Relaxed structures: MgAc2O4

Films of MgAc2O4 with (100) faces were cut to different thicknesses. Each has the bulk's composition, and bare surfaces. Indices refer to the conventional cell of the ordered crystal (I4/mmm). The in-plane lattice was held at the bulk's, and all atoms relaxed.

MgAc2O4 (I4/mmm), relaxed in HSE06:
{"group": "I4/mmm", "cell": {"a": 3.945, "c": 13.088}, "sites": [["Ac", "4e", 0, 0, 0.3637], ["Mg", "2a", 0, 0, 0], ["O", "4c", 0, 0.5, 0], ["O", "4e", 0, 0, 0.1741]]}

MgAc2O4 (I4/mmm), relaxed in r2SCAN+D4:
{"group": "I4/mmm", "cell": {"a": 3.945, "c": 13.116}, "sites": [["Ac", "4e", 0, 0, 0.3635], ["Mg", "2a", 0, 0, 0], ["O", "4c", 0, 0.5, 0], ["O", "4e", 0, 0, 0.1733]]}

The (100) surface of MgAc2O4 (I4/mmm), 3.9 Å film, relaxed in HSE06:
14
Lattice="13.0881 0 0 0 3.9445 0 0 0 14.967" pbc="T T F"
O 0 0 6.167
O 6.544 0 6.645
Mg 6.544 1.972 6.644
Ac 1.823 1.972 6.667
Ac 11.265 1.972 6.667
O 4.302 1.972 6.948
O 8.786 1.972 6.948
O 2.242 0 8.019
O 10.846 0 8.019
Mg 0 0 8.323
Ac 4.721 0 8.3
Ac 8.367 0 8.3
O 0 1.972 8.322
O 6.544 1.972 8.8

The (100) surface of MgAc2O4 (I4/mmm), 3.9 Å film, relaxed in PBEsol:
14
Lattice="13.0205 0 0 0 3.9339 0 0 0 14.967" pbc="T T F"
O 0 0 6.174
O 6.51 0 6.64
Mg 6.51 1.967 6.628
Ac 1.811 1.967 6.662
Ac 11.209 1.967 6.662
O 4.276 1.967 6.947
O 8.744 1.967 6.947
O 2.234 0 8.02
O 10.787 0 8.02
Mg 0 0 8.339
Ac 4.699 0 8.305
Ac 8.321 0 8.305
O 0 1.967 8.327
O 6.51 1.967 8.793

The (100) surface of MgAc2O4 (I4/mmm), 3.9 Å film, relaxed in r2SCAN:
14
Lattice="13.1436 0 0 0 3.9545 0 0 0 14.967" pbc="T T F"
O 0 0 6.152
Ac 1.835 1.977 6.645
Ac 11.308 1.977 6.645
O 6.572 0 6.668
Mg 6.572 1.977 6.659
O 4.331 1.977 6.955
O 8.813 1.977 6.955
O 2.241 0 8.012
O 10.902 0 8.012
Mg 0 0 8.308
Ac 4.736 0 8.322
Ac 8.407 0 8.322
O 0 1.977 8.299
O 6.572 1.977 8.815

The (100) surface of MgAc2O4 (I4/mmm), 3.9 Å film, relaxed in r2SCAN+D4:
14
Lattice="13.1161 0 0 0 3.9449 0 0 0 14.967" pbc="T T F"
O 0 0 6.147
Ac 1.833 1.972 6.639
Ac 11.283 1.972 6.639
O 6.558 0 6.672
Mg 6.558 1.972 6.658
O 4.323 1.972 6.954
O 8.793 1.972 6.954
O 2.235 0 8.013
O 10.881 0 8.013
Mg 0 0 8.309
Ac 4.725 0 8.328
Ac 8.391 0 8.328
O 0 1.972 8.295
O 6.558 1.972 8.82

The (100) surface of MgAc2O4 (I4/mmm), 5.9 Å film, relaxed in HSE06:
21
Lattice="13.0881 0 0 0 3.9445 0 0 0 16.9339" pbc="T T F"
O 0 0 6.261
O 6.544 0 6.482
Mg 6.544 1.972 6.487
Ac 1.82 1.972 6.628
Ac 11.268 1.972 6.628
O 3.987 1.972 6.848
O 9.101 1.972 6.848
Mg 0 0 8.467
O 2.042 0 8.467
Ac 4.784 0 8.467
Ac 8.304 0 8.467
O 11.046 0 8.467
O 0 1.972 8.467
O 6.544 1.972 8.467
O 3.987 1.972 10.086
O 9.101 1.972 10.086
Ac 1.82 1.972 10.306
Ac 11.268 1.972 10.306
Mg 6.544 1.972 10.447
O 6.544 0 10.452
O 0 0 10.673

The (100) surface of MgAc2O4 (I4/mmm), 5.9 Å film, relaxed in PBEsol:
21
Lattice="13.0205 0 0 0 3.9339 0 0 0 16.9339" pbc="T T F"
O 0 0 6.273
O 6.51 0 6.488
Mg 6.51 1.967 6.48
Ac 1.81 1.967 6.633
Ac 11.211 1.967 6.633
O 3.979 1.967 6.854
O 9.042 1.967 6.854
Mg 0 0 8.467
O 2.042 0 8.467
Ac 4.762 0 8.467
Ac 8.258 0 8.467
O 10.978 0 8.467
O 0 1.967 8.467
O 6.51 1.967 8.467
O 3.979 1.967 10.08
O 9.042 1.967 10.08
Ac 1.81 1.967 10.301
Ac 11.211 1.967 10.301
O 6.51 0 10.446
Mg 6.51 1.967 10.454
O 0 0 10.661

The (100) surface of MgAc2O4 (I4/mmm), 5.9 Å film, relaxed in r2SCAN:
21
Lattice="13.1436 0 0 0 3.9545 0 0 0 16.9339" pbc="T T F"
O 0 0 6.265
O 6.572 0 6.478
Mg 6.572 1.977 6.481
Ac 1.831 1.977 6.618
Ac 11.313 1.977 6.618
O 4.01 1.977 6.844
O 9.134 1.977 6.844
Mg 0 0 8.467
O 2.049 0 8.467
Ac 4.803 0 8.467
Ac 8.341 0 8.467
O 11.095 0 8.467
O 0 1.977 8.467
O 6.572 1.977 8.467
O 4.01 1.977 10.09
O 9.134 1.977 10.09
Ac 1.831 1.977 10.316
Ac 11.313 1.977 10.316
O 6.572 0 10.456
Mg 6.572 1.977 10.453
O 0 0 10.669

The (100) surface of MgAc2O4 (I4/mmm), 5.9 Å film, relaxed in r2SCAN+D4:
21
Lattice="13.1161 0 0 0 3.9449 0 0 0 16.9339" pbc="T T F"
O 0 0 6.266
O 6.558 0 6.475
Mg 6.558 1.972 6.48
Ac 1.828 1.972 6.618
Ac 11.288 1.972 6.618
O 4.006 1.972 6.843
O 9.11 1.972 6.843
Mg 0 0 8.467
O 2.047 0 8.467
Ac 4.794 0 8.467
Ac 8.322 0 8.467
O 11.069 0 8.467
O 0 1.972 8.467
O 6.558 1.972 8.467
O 4.006 1.972 10.091
O 9.11 1.972 10.091
Ac 1.828 1.972 10.316
Ac 11.288 1.972 10.316
O 6.558 0 10.459
Mg 6.558 1.972 10.454
O 0 0 10.668

The (100) surface of MgAc2O4 (I4/mmm), 7.9 Å film, relaxed in HSE06:
28
Lattice="13.0881 0 0 0 3.9445 0 0 0 18.9009" pbc="T T F"
O 0 0 6.206
O 6.544 0 6.425
Mg 6.544 1.972 6.427
Ac 1.792 1.972 6.675
Ac 11.296 1.972 6.675
O 4.14 1.972 6.859
O 8.948 1.972 6.859
O 2.182 0 8.221
Ac 4.754 0 8.246
Ac 8.334 0 8.246
O 10.906 0 8.221
O 0 1.972 8.393
O 6.544 1.972 8.447
Mg 0 0 8.486
Mg 6.544 1.972 10.415
O 0 0 10.453
O 6.544 0 10.508
Ac 1.79 1.972 10.655
O 4.362 1.972 10.68
O 8.726 1.972 10.68
Ac 11.298 1.972 10.655
O 2.404 0 12.042
O 10.684 0 12.042
Ac 4.752 0 12.225
Ac 8.336 0 12.225
Mg 0 0 12.474
O 0 1.972 12.476
O 6.544 1.972 12.694

The (100) surface of MgAc2O4 (I4/mmm), 7.9 Å film, relaxed in PBEsol:
28
Lattice="13.0205 0 0 0 3.9339 0 0 0 18.9009" pbc="T T F"
O 0 0 6.212
O 6.51 0 6.447
Mg 6.51 1.967 6.435
Ac 1.786 1.967 6.674
Ac 11.235 1.967 6.674
O 4.124 1.967 6.875
O 8.896 1.967 6.875
O 2.173 0 8.216
O 10.848 0 8.216
Ac 4.73 0 8.269
Ac 8.29 0 8.269
O 0 1.967 8.392
Mg 0 0 8.473
O 6.51 1.967 8.462
O 0 0 10.439
Mg 6.51 1.967 10.428
O 6.51 0 10.509
Ac 1.78 1.967 10.632
Ac 11.24 1.967 10.632
O 4.337 1.967 10.685
O 8.683 1.967 10.685
O 2.386 0 12.026
O 10.635 0 12.026
Ac 4.725 0 12.227
Ac 8.296 0 12.227
Mg 0 0 12.466
O 0 1.967 12.454
O 6.51 1.967 12.689

The (100) surface of MgAc2O4 (I4/mmm), 7.9 Å film, relaxed in r2SCAN:
28
Lattice="13.1436 0 0 0 3.9545 0 0 0 18.9009" pbc="T T F"
O 0 0 6.199
O 6.572 0 6.441
Mg 6.572 1.977 6.439
Ac 1.805 1.977 6.658
Ac 11.338 1.977 6.658
O 4.161 1.977 6.864
O 8.983 1.977 6.864
O 2.181 0 8.226
O 10.962 0 8.226
Ac 4.773 0 8.269
Ac 8.371 0 8.269
O 0 1.977 8.377
Mg 0 0 8.471
O 6.572 1.977 8.461
O 0 0 10.44
Mg 6.572 1.977 10.43
O 6.572 0 10.524
Ac 1.799 1.977 10.632
Ac 11.344 1.977 10.632
O 4.39 1.977 10.675
O 8.753 1.977 10.675
O 2.411 0 12.037
O 10.733 0 12.037
Ac 4.766 0 12.243
Ac 8.377 0 12.243
Mg 0 0 12.462
O 0 1.977 12.46
O 6.572 1.977 12.702

The (100) surface of MgAc2O4 (I4/mmm), 7.9 Å film, relaxed in r2SCAN+D4:
28
Lattice="13.1161 0 0 0 3.9449 0 0 0 18.9009" pbc="T T F"
O 0 0 6.199
O 6.558 0 6.449
Mg 6.558 1.972 6.445
Ac 1.804 1.972 6.655
Ac 11.312 1.972 6.655
O 4.155 1.972 6.869
O 8.961 1.972 6.869
O 2.176 0 8.229
O 10.94 0 8.229
Ac 4.763 0 8.279
Ac 8.354 0 8.279
O 0 1.972 8.373
Mg 0 0 8.468
O 6.558 1.972 8.468
O 0 0 10.433
Mg 6.558 1.972 10.433
O 6.558 0 10.528
Ac 1.795 1.972 10.622
Ac 11.321 1.972 10.622
O 4.382 1.972 10.672
O 8.734 1.972 10.672
O 2.403 0 12.032
O 10.713 0 12.032
Ac 4.754 0 12.246
Ac 8.362 0 12.246
Mg 0 0 12.456
O 0 1.972 12.452
O 6.558 1.972 12.702

The (100) surface of MgAc2O4 (I4/mmm), 9.8 Å film, relaxed in HSE06:
35
Lattice="13.0881 0 0 0 3.9445 0 0 0 20.8678" pbc="T T F"
O 0 0 6.223
O 6.544 0 6.457
Mg 6.544 1.972 6.465
Ac 1.817 1.972 6.654
Ac 11.271 1.972 6.654
O 4.061 1.972 6.9
O 9.027 1.972 6.9
O 2.115 0 8.347
O 10.973 0 8.347
Mg 0 0 8.43
Ac 4.778 0 8.38
Ac 8.31 0 8.38
O 0 1.972 8.399
O 6.544 1.972 8.45
O 0 0 10.434
O 6.544 0 10.434
Ac 1.805 1.972 10.434
O 4.138 1.972 10.434
Mg 6.544 1.972 10.434
O 8.95 1.972 10.434
Ac 11.283 1.972 10.434
Mg 0 0 12.438
O 6.544 1.972 12.417
O 2.115 0 12.521
Ac 4.778 0 12.488
Ac 8.31 0 12.488
O 10.973 0 12.521
O 0 1.972 12.468
O 4.061 1.972 13.967
O 9.027 1.972 13.967
Ac 1.817 1.972 14.214
Ac 11.271 1.972 14.214
O 6.544 0 14.41
Mg 6.544 1.972 14.403
O 0 0 14.644

The (100) surface of MgAc2O4 (I4/mmm), 9.8 Å film, relaxed in PBEsol:
35
Lattice="13.0205 0 0 0 3.9339 0 0 0 20.8678" pbc="T T F"
O 0 0 6.242
O 6.51 0 6.469
Mg 6.51 1.967 6.463
Ac 1.806 1.967 6.664
Ac 11.215 1.967 6.664
O 4.047 1.967 6.914
O 8.973 1.967 6.914
Mg 0 0 8.433
O 2.112 0 8.355
Ac 4.755 0 8.392
Ac 8.266 0 8.392
O 10.909 0 8.355
O 0 1.967 8.41
O 6.51 1.967 8.454
O 0 0 10.434
O 6.51 0 10.434
Ac 1.799 1.967 10.434
O 4.131 1.967 10.434
Mg 6.51 1.967 10.434
O 8.89 1.967 10.434
Ac 11.221 1.967 10.434
Mg 0 0 12.435
O 6.51 1.967 12.414
O 2.112 0 12.513
Ac 4.755 0 12.476
Ac 8.266 0 12.476
O 10.909 0 12.513
O 0 1.967 12.457
O 4.047 1.967 13.954
O 8.973 1.967 13.954
Ac 1.806 1.967 14.204
Ac 11.215 1.967 14.204
O 6.51 0 14.399
Mg 6.51 1.967 14.404
O 0 0 14.626

The (100) surface of MgAc2O4 (I4/mmm), 9.8 Å film, relaxed in r2SCAN:
35
Lattice="13.1436 0 0 0 3.9545 0 0 0 20.8678" pbc="T T F"
O 0 0 6.221
O 6.572 0 6.452
Mg 6.572 1.977 6.457
Ac 1.826 1.977 6.638
Ac 11.318 1.977 6.638
O 4.081 1.977 6.892
O 9.062 1.977 6.892
O 2.12 0 8.348
O 11.024 0 8.348
Mg 0 0 8.427
Ac 4.797 0 8.38
Ac 8.347 0 8.38
O 0 1.977 8.392
O 6.572 1.977 8.447
O 0 0 10.434
O 6.572 0 10.434
Ac 1.816 1.977 10.434
O 4.168 1.977 10.434
Mg 6.572 1.977 10.434
O 8.975 1.977 10.434
Ac 11.327 1.977 10.434
Mg 0 0 12.441
O 6.572 1.977 12.421
O 2.12 0 12.52
Ac 4.797 0 12.488
Ac 8.347 0 12.488
O 11.024 0 12.52
O 0 1.977 12.476
O 4.081 1.977 13.976
O 9.062 1.977 13.976
Ac 1.826 1.977 14.23
Ac 11.318 1.977 14.23
O 6.572 0 14.416
Mg 6.572 1.977 14.411
O 0 0 14.647

The (100) surface of MgAc2O4 (I4/mmm), 9.8 Å film, relaxed in r2SCAN+D4:
35
Lattice="13.1161 0 0 0 3.9449 0 0 0 20.8678" pbc="T T F"
O 0 0 6.226
O 6.558 0 6.454
Mg 6.558 1.972 6.46
Ac 1.823 1.972 6.641
Ac 11.293 1.972 6.641
O 4.075 1.972 6.895
O 9.041 1.972 6.895
Mg 0 0 8.431
O 2.117 0 8.354
Ac 4.787 0 8.386
Ac 8.329 0 8.386
O 10.999 0 8.354
O 0 1.972 8.395
O 6.558 1.972 8.45
O 0 0 10.434
O 6.558 0 10.434
Ac 1.814 1.972 10.434
O 4.165 1.972 10.434
Mg 6.558 1.972 10.434
O 8.951 1.972 10.434
Ac 11.302 1.972 10.434
Mg 0 0 12.437
O 6.558 1.972 12.418
O 2.117 0 12.513
Ac 4.787 0 12.482
Ac 8.329 0 12.482
O 10.999 0 12.513
O 0 1.972 12.473
O 4.075 1.972 13.973
O 9.041 1.972 13.973
Ac 1.823 1.972 14.227
Ac 11.293 1.972 14.227
O 6.558 0 14.413
Mg 6.558 1.972 14.407
O 0 0 14.642
